Relaxed structures: ZrSe3

In ZrSe3, every Se atom was replaced by S or Te. Each began in the structure of ZrSe3, and the atoms and the lattice relaxed within its symmetry.

ZrTe3 (P21/m), relaxed in r2SCAN+rVV10 (VASP):
{"group": "P2_1/m", "cell": {"a": 5.908, "b": 3.943, "c": 10.254, "beta": 97.76}, "sites": [["Te", "2e", 0.0914, 0.75, 0.8364], ["Te", "2e", 0.2364, 0.75, 0.447], ["Te", "2e", 0.4291, 0.25, 0.17], ["Zr", "2e", 0.2893, 0.25, 0.6672]]}

ZrS3 (P21/m), held on the lattice of ZrSe3, relaxed in r2SCAN+D3(BJ) (VASP):
{"group": "P2_1/m", "cell": {"a": 5.426, "b": 3.759, "c": 9.474, "beta": 97.45}, "sites": [["S", "2e", 0.1297, 0.75, 0.8069], ["S", "2e", 0.2383, 0.75, 0.448], ["S", "2e", 0.4908, 0.25, 0.1928], ["Zr", "2e", 0.2821, 0.25, 0.6424]]}

ZrS3 (P21/m), held on the lattice of ZrSe3, relaxed in rev-vdW-DF2 (VASP):
{"group": "P2_1/m", "cell": {"a": 5.418, "b": 3.748, "c": 9.46, "beta": 97.3}, "sites": [["S", "2e", 0.1257, 0.75, 0.8078], ["S", "2e", 0.2383, 0.75, 0.4469], ["S", "2e", 0.4893, 0.25, 0.1918], ["Zr", "2e", 0.2817, 0.25, 0.6428]]}

ZrS3 (P21/m), held on the lattice of ZrSe3, relaxed in r2SCAN+rVV10 (VASP):
{"group": "P2_1/m", "cell": {"a": 5.442, "b": 3.765, "c": 9.505, "beta": 97.53}, "sites": [["S", "2e", 0.1305, 0.75, 0.8058], ["S", "2e", 0.2382, 0.75, 0.448], ["S", "2e", 0.4904, 0.25, 0.1936], ["Zr", "2e", 0.2828, 0.25, 0.6419]]}

ZrS3 (P21/m), held on the lattice of ZrSe3, relaxed in LDA (CP2K):
{"group": "P2_1/m", "cell": {"a": 5.283, "b": 3.676, "c": 9.304, "beta": 96.3}, "sites": [["S", "2e", 0.113, 0.75, 0.8073], ["S", "2e", 0.2397, 0.75, 0.446], ["S", "2e", 0.4958, 0.25, 0.1911], ["Zr", "2e", 0.2778, 0.25, 0.6433]]}
